Relaxed structures: CdHg2ZnTe4

In CdHg2ZnTe4, one Cd atom in 4 was replaced by Ga, In or Bi. All runs used one cell of 32 atoms, in which the atoms and the lattice relaxed.

Ga substituting for Cd in CdHg2ZnTe4 (I-4), 1 in 4, relaxed in PBEsol:
{"group": "I-4", "cell": {"a": 9.054, "c": 25.453}, "sites": [["Cd", "2a", 0, 0, 0], ["Cd", "2c", 0, 0.5, 0.25], ["Cd", "2d", 0, 0.5, 0.75], ["Ga", "2b", 0, 0, 0.5], ["Hg", "4e", 0, 0, 0.2467], ["Hg", "4f", 0, 0.5, 0.5005], ["Hg", "8g", 0.2466, 0.2516, 0.6258], ["Te", "8g", 0.0097, 0.2424, 0.4374], ["Te", "8g", 0.0131, 0.2492, 0.935], ["Te", "8g", 0.0137, 0.7457, 0.1832], ["Te", "8g", 0.0138, 0.7517, 0.6859], ["Zn", "8g", 0.2465, 0.752, 0.6239]]}

In substituting for Cd in CdHg2ZnTe4 (I-4), 1 in 4, relaxed in PBEsol:
{"group": "I-4", "cell": {"a": 9.082, "c": 25.594}, "sites": [["Cd", "2a", 0, 0, 0], ["Cd", "2c", 0, 0.5, 0.25], ["Cd", "2d", 0, 0.5, 0.75], ["Hg", "4e", 0, 0, 0.2488], ["Hg", "4f", 0, 0.5, 0.5015], ["Hg", "8g", 0.2446, 0.7488, 0.8729], ["In", "2b", 0, 0, 0.5], ["Te", "8g", 0.0099, 0.2527, 0.4338], ["Te", "8g", 0.0133, 0.2486, 0.935], ["Te", "8g", 0.0139, 0.7501, 0.6855], ["Te", "8g", 0.014, 0.7479, 0.1847], ["Zn", "8g", 0.2487, 0.7488, 0.6251]]}

Bi substituting for Cd in CdHg2ZnTe4 (I-4), 1 in 4, relaxed in PBEsol:
{"group": "I-4", "cell": {"a": 9.11, "c": 25.785}, "sites": [["Bi", "2b", 0, 0, 0.5], ["Cd", "2a", 0, 0, 0], ["Cd", "2c", 0, 0.5, 0.25], ["Cd", "2d", 0, 0.5, 0.75], ["Hg", "4e", 0, 0, 0.2513], ["Hg", "4f", 0, 0.5, 0.5032], ["Hg", "8g", 0.2413, 0.751, 0.8716], ["Te", "8g", 0.0108, 0.2658, 0.4298], ["Te", "8g", 0.0137, 0.247, 0.9348], ["Te", "8g", 0.0141, 0.7481, 0.6851], ["Te", "8g", 0.0143, 0.751, 0.1866], ["Zn", "8g", 0.2452, 0.2486, 0.8734]]}
